Relaxed structures: Mn

One point defect at a time was put into pure Mn: Mn vacancy; Mn interstitial; C interstitial. The perfect cell has 27 atoms. Its lattice was held, and the atoms relaxed.

A neutral Mn vacancy in Mn (Fm-3m), 27-atom cell, spin-polarized, relaxed in PBE (Quantum ESPRESSO) (doubtful):
{"group": "Fm-3m", "cell": {"a": 10.507}, "sites": [["Mn", "24e", 0, 0, 0.3328], ["Mn", "32f", 0.1659, 0.1659, 0.3341], ["Mn", "48h", 0, 0.1672, 0.1672]]}

A neutral Mn interstitial in Mn (Fm-3m), 27-atom cell, spin-polarized, relaxed in PBE (Quantum ESPRESSO) (doubtful):
{"group": "Fm-3m", "cell": {"a": 10.507}, "sites": [["Mn", "4a", 0, 0, 0], ["Mn", "4b", 0, 0, 0.5], ["Mn", "24e", 0, 0, 0.2952], ["Mn", "32f", 0.1687, 0.1687, 0.3313], ["Mn", "48h", 0, 0.1722, 0.1722]]}

A neutral C interstitial in Mn (Fm-3m), 27-atom cell, relaxed in PBE (Quantum ESPRESSO) (doubtful):
{"group": "Fm-3m", "cell": {"a": 10.507}, "sites": [["C", "4b", 0, 0, 0.5], ["Mn", "4a", 0, 0, 0], ["Mn", "24e", 0, 0, 0.3212], ["Mn", "32f", 0.1688, 0.1688, 0.3312], ["Mn", "48h", 0, 0.1671, 0.1671]]}
